Relaxed structures: SrBi2O4

The amount of Y in SrBi2O4 was varied, by putting it in place of one Bi atom (site 1 of 2) in cells of 28 and 14 atoms. In each cell the atoms and the lattice relaxed.

Y substituting for Bi (site 1 of 2) in SrBi2O4 (C2/m), 25% Y, relaxed in r2SCAN+rVV10:
14
Lattice="0 4.1748 0 -0.3301 0 5.6968 10.0369 -2.0874 0.4333" pbc="T T T"
O 8.095 0 0.847
O 1.985 0 1.107
O 5.768 2.087 1.236
Bi 1.331 2.087 1.516
Bi 7.766 2.087 1.589
Sr 4.527 0 1.736
O 3.031 2.087 2.788
O 6.556 0 3.444
Sr 5.269 2.087 4.44
Y 2.087 0 4.535
Bi 8.34 0 4.495
O 4.038 0 4.99
O 1.321 2.087 5.09
O 7.833 2.087 5.098

Y substituting for Bi (site 1 of 2) in SrBi2O4 (C2/m), 25% Y, relaxed in rVV10:
14
Lattice="0 4.1407 0 -0.3258 0 5.8383 10.1946 -2.0703 0.4607" pbc="T T T"
O 8.54 0 0.986
O 2.04 0 1.065
O 5.834 2.07 1.249
Bi 1.296 2.07 1.516
Bi 7.859 2.07 1.715
Sr 4.548 0 1.767
O 3.026 2.07 2.897
O 6.693 0 3.512
Y 2.135 0 4.611
Sr 5.369 2.07 4.573
Bi 8.529 0 4.653
O 4.103 0 5.132
O 1.226 2.07 5.145
O 7.883 2.07 5.272
